Relaxed structures: ZrTiO4

Biaxial strain was applied to ZrTiO4 in the (001) plane. Positive strain is tensile. The atoms and the rest of the lattice relaxed, so that the only stress is the imposed one.

ZrTiO4 (I-4m2), +1.5% biaxial strain in the (001) plane, relaxed in PBE (VASP):
{"group": "I-4m2", "cell": {"a": 3.978, "c": 10.071}, "sites": [["O", "4e", 0, 0, 0.2152], ["O", "4f", 0, 0.5, 0.554], ["Ti", "2d", 0, 0.5, 0.75], ["Zr", "2a", 0, 0, 0]]}

ZrTiO4 (I-4m2), +3% biaxial strain in the (001) plane, relaxed in PBE (VASP):
{"group": "I-4m2", "cell": {"a": 4.037, "c": 9.9}, "sites": [["O", "4e", 0, 0, 0.217], ["O", "4f", 0, 0.5, 0.5518], ["Ti", "2d", 0, 0.5, 0.75], ["Zr", "2a", 0, 0, 0]]}

ZrTiO4 (I-4m2), +4.5% biaxial strain in the (001) plane, relaxed in PBE (VASP):
{"group": "I-4m2", "cell": {"a": 4.096, "c": 9.753}, "sites": [["O", "4e", 0, 0, 0.2184], ["O", "4f", 0, 0.5, 0.5499], ["Ti", "2d", 0, 0.5, 0.75], ["Zr", "2a", 0, 0, 0]]}

ZrTiO4 (I-4m2), +4.5% biaxial strain in the (001) plane, other dimensions held, relaxed in PBE (VASP):
{"group": "I-4m2", "cell": {"a": 4.096, "c": 10.263}, "sites": [["O", "4e", 0, 0, 0.2117], ["O", "4f", 0, 0.5, 0.5556], ["Ti", "2d", 0, 0.5, 0.75], ["Zr", "2a", 0, 0, 0]]}
